Computed properties of Fe5Pt4 (I4/mmm)

The starting structure is a calculated one from the Alexandria database (agm005501552).

Method
The geometry is from PBEsol (VASP, 450 eV cutoff) under symmetry constraints. Single-point runs followed with r2SCAN (VASP). Values from the machine-learned potential PET-OMat-S follow a separate relaxation.

Computing times, on virtual CPUs of a shared Intel Xeon server
Method | k-points | One run
PBEsol (VASP) | 10×10×10 | not given
r2SCAN (VASP) | 10×10×10 | not given
MS-B86bl (VASP) | 10×10×10 | not given
PET-OMat-S | n/a | under 1 s on 1 CPU
PBEsol+DMFT (w2dynamics) | 10×10×10 | 12 min on 8 CPUs
One run is the wall time to compute the 9-atom cell from scratch, at fixed geometry with those k-points, plus any analysis of its bands, orbitals and charges, which differs between methods. DMFT's k-points and times are for primitive cells, which can have fewer atoms, and one run covers its bands and all the iterations of its loop.

The density of states is a broadened average over interpolated bands, and can be 20% or more from the value at the Fermi level itself. Bulk Fe5Pt4 was computed with parallel spins. At its relaxed geometry under PBEsol, one antiparallel start ends about 85 meV per magnetic atom higher, and no other order was tried.

Structure
data_Fe5Pt4
_symmetry_space_group_name_H-M 'I4/mmm'
_symmetry_Int_Tables_number 139
_cell_length_a 7.979
_cell_length_b 7.979
_cell_length_c 3.726
_cell_angle_alpha 90
_cell_angle_beta 90
_cell_angle_gamma 90
loop_
_atom_site_label
_atom_site_fract_x
_atom_site_fract_y
_atom_site_fract_z
Fe1 0 0 0
Fe2 0.3343 0.3343 0
Pt1 0 0.3208 0

Properties
Property | PBEsol | PET-OMat-S | r2SCAN
Formation energy (eV/atom) | −0.122 | −0.172 | n/a
Spin moment per atom (μB) | 1.67 | n/a | 1.85
Volume per atom (Å³) | 13.18 | 12.59 | n/a
Bulk modulus (GPa) | n/a | 367 | n/a
Density of states within 0.4 eV of E_F (states/eV per atom) | 1.07 | n/a | 0.73

It has no band gap in PBEsol, and the states at the Fermi level are mainly Fe d and Pt d. The force field EAM disagrees on the bulk modulus, giving 191 GPa. Dynamical mean-field theory (PBEsol+DMFT in w2dynamics; U = 6.6 eV and J = 0.82 eV on Fe d) describes the paramagnet at 600 K. Such results depend on U and J. The paramagnet is a bad metal, in which d electrons of Fe scatter too strongly to form quasiparticles, so it has no mass enhancement. It has unscreened d moments of up to 2.3 μB.

Stability
At 0 K, PET-OMat-S finds no imaginary vibration in a supercell of 72 atoms.